Relaxed structures: MgCdSSe

Films of MgCdSSe with (11-20) faces were cut to different thicknesses. Each has the bulk's composition, and bare surfaces. Indices refer to the conventional cell of the ordered crystal (P3m1). The in-plane lattice was held at the bulk's, and all atoms relaxed.

The (11-20) surface of MgCdSSe (P3m1), 4.2 Å film, relaxed in PBEsol:
8
Lattice="6.7334 0 0 0 7.2223 0 0 0 15.0848" pbc="T T F"
Se 5.819 3.679 6.26
S 2.366 1.144 6.388
Mg 0.158 1.603 7.157
Cd 3.468 3.204 7.153
Mg 0.158 5.214 7.927
Cd 3.468 6.815 7.932
S 2.366 4.755 8.697
Se 5.819 0.068 8.824

The (11-20) surface of MgCdSSe (P3m1), 8.3 Å film, relaxed in PBEsol:
16
Lattice="6.7334 0 0 0 7.2223 0 0 0 19.2545" pbc="T T F"
Se 5.93 3.751 6.265
S 2.474 1.116 6.4
Mg 0.219 1.582 6.967
Cd 3.567 3.214 7.031
Mg 6.691 4.831 8.431
Cd 3.196 7.184 8.477
S 2.42 4.768 8.63
Se 5.858 0.035 8.66
S 2.42 1.157 10.625
Se 5.858 3.647 10.594
Mg 6.691 1.22 10.824
Cd 3.196 3.573 10.777
Cd 3.567 6.825 12.223
Mg 0.219 5.193 12.287
S 2.474 4.728 12.854
Se 5.93 0.14 12.99

The (11-20) surface of MgCdSSe (P3m1), 12.5 Å film, relaxed in PBEsol:
24
Lattice="6.7334 0 0 0 7.2223 0 0 0 23.4242" pbc="T T F"
Se 5.97 3.771 6.266
S 2.516 1.12 6.423
Mg 0.249 1.589 6.929
Cd 3.608 3.223 7.024
Mg 6.723 4.827 8.452
Cd 3.222 7.196 8.52
Se 5.881 0.026 8.597
S 2.45 4.781 8.619
S 2.436 1.183 10.641
Se 5.883 3.614 10.587
Mg 6.716 1.188 10.732
Cd 3.243 3.593 10.726
Mg 6.716 4.799 12.693
Cd 3.243 7.204 12.698
Se 5.883 0.003 12.837
S 2.436 4.795 12.783
S 2.45 1.17 14.806
Se 5.881 3.637 14.827
Cd 3.222 3.585 14.905
Mg 6.723 1.216 14.972
Cd 3.608 6.835 16.4
Mg 0.249 5.2 16.495
S 2.516 4.731 17.001
Se 5.97 0.159 17.158

The (11-20) surface of MgCdSSe (P3m1), 16.7 Å film, relaxed in PBEsol:
32
Lattice="6.7334 0 0 0 7.2223 0 0 0 27.5939" pbc="T T F"
Se 5.989 3.781 6.263
S 2.538 1.128 6.433
Mg 0.267 1.597 6.914
Cd 3.63 3.233 7.027
Mg 0.009 4.831 8.453
Cd 3.237 7.207 8.535
Se 5.898 0.03 8.576
S 2.469 4.788 8.623
Se 5.903 3.618 10.589
Mg 0.003 1.193 10.704
S 2.456 1.184 10.663
Cd 3.264 3.592 10.723
Mg 6.729 4.792 12.71
Cd 3.253 7.205 12.738
S 2.444 4.801 12.776
Se 5.886 7.205 12.783
S 2.444 1.19 14.818
Se 5.886 3.594 14.811
Mg 6.729 1.18 14.884
Cd 3.253 3.593 14.856
Mg 0.003 4.804 16.89
S 2.456 4.795 16.931
Cd 3.264 7.203 16.871
Se 5.903 0.007 17.005
S 2.469 1.177 18.971
Se 5.898 3.641 19.018
Mg 0.009 1.22 19.141
Cd 3.237 3.596 19.059
Cd 3.63 6.844 20.567
Mg 0.267 5.208 20.68
S 2.538 4.739 21.161
Se 5.989 0.17 21.331
